Relaxed structures: Mg3Cd5Te8

In Mg3Cd5Te8, one Cd atom in 10 (site 3 of 3) was replaced by Au or Hg. All runs used one cell of 32 atoms, in which the atoms and the lattice relaxed.

Mg3Cd5Te8 (Amm2), relaxed in PBE (VASP):
{"group": "Amm2", "cell": {"a": 4.659, "b": 9.312, "c": 26.226}, "sites": [["Cd", "2b", 0.5, 0, 0.1247], ["Cd", "4d", 0, 0.2481, 0.7507], ["Cd", "4d", 0, 0.249, 0.4993], ["Mg", "2b", 0.5, 0, 0.3745], ["Mg", "2b", 0.5, 0, 0.6254], ["Mg", "2b", 0.5, 0, 0.8756], ["Te", "2a", 0, 0, 0.1881], ["Te", "2a", 0, 0, 0.435], ["Te", "2a", 0, 0, 0.686], ["Te", "2a", 0, 0, 0.9361], ["Te", "4e", 0.5, 0.2464, 0.5629], ["Te", "4e", 0.5, 0.2489, 0.8144]]}

Au substituting for Cd (site 3 of 3) in Mg3Cd5Te8 (Amm2), 1 in 10, relaxed in PBE (VASP):
32
Lattice="0 9.2488 0 9.2035 0 0 -4.6017 4.6244 -13.2402" pbc="T T T"
Te 2.301 6.967 -11.573
Te 2.301 11.531 -11.573
Te -2.301 6.895 -11.516
Te -2.301 11.602 -11.516
Au -2.301 4.624 -9.931
Cd 2.301 4.624 -9.939
Mg -2.301 9.249 -9.938
Mg 2.301 9.249 -9.922
Te -0.077 4.624 -8.307
Te 4.679 4.624 -8.307
Te -0.003 9.249 -8.312
Te 4.605 9.249 -8.312
Cd -0.006 2.315 -6.622
Cd 4.607 2.315 -6.622
Cd -0.006 6.934 -6.622
Cd 4.607 6.934 -6.622
Te 2.301 2.309 -4.927
Te 6.903 2.305 -4.913
Te 2.301 6.94 -4.927
Te 6.903 6.944 -4.913
Mg 2.301 4.624 -3.325
Mg 6.903 4.624 -3.316
Mg 2.301 9.249 -3.311
Mg 6.903 9.249 -3.297
Te 0.005 4.624 -1.706
Te 4.597 4.624 -1.706
Te 0.004 9.249 -1.688
Te 4.598 9.249 -1.688
Cd 0.034 2.317 -0.004
Cd 4.568 2.317 -0.004
Cd 0.034 6.932 -0.004
Cd 4.568 6.932 -0.004

Hg substituting for Cd (site 3 of 3) in Mg3Cd5Te8 (Amm2), 1 in 10, relaxed in PBE (VASP):
32
Lattice="0 9.3127 0 9.3223 0 0 -4.6611 4.6563 -13.12" pbc="T T T"
Te -2.331 7.026 -11.478
Te 2.331 7.018 -11.47
Te -2.331 11.599 -11.478
Te 2.331 11.607 -11.47
Cd 2.331 4.656 -9.852
Hg -2.331 4.656 -9.844
Mg -2.331 9.313 -9.824
Mg 2.331 9.313 -9.831
Te 0.01 4.656 -8.176
Te 4.651 4.656 -8.176
Te 0.001 9.313 -8.24
Te 4.66 9.313 -8.24
Cd 0.001 7.005 -6.539
Cd 4.661 7.005 -6.539
Cd 0.001 11.62 -6.539
Cd 4.661 11.62 -6.539
Te 2.331 2.317 -4.867
Te 6.992 2.317 -4.87
Te 2.331 6.996 -4.867
Te 6.992 6.996 -4.87
Mg 2.331 4.656 -3.293
Mg 6.992 4.656 -3.297
Mg 2.331 9.313 -3.262
Mg 6.992 9.313 -3.265
Te -0.001 4.656 -1.71
Te 4.662 4.656 -1.71
Te -0.001 9.313 -1.677
Te 4.662 9.313 -1.677
Cd -0.002 2.338 -0.019
Cd 4.663 2.338 -0.019
Cd -0.002 6.975 -0.019
Cd 4.663 6.975 -0.019
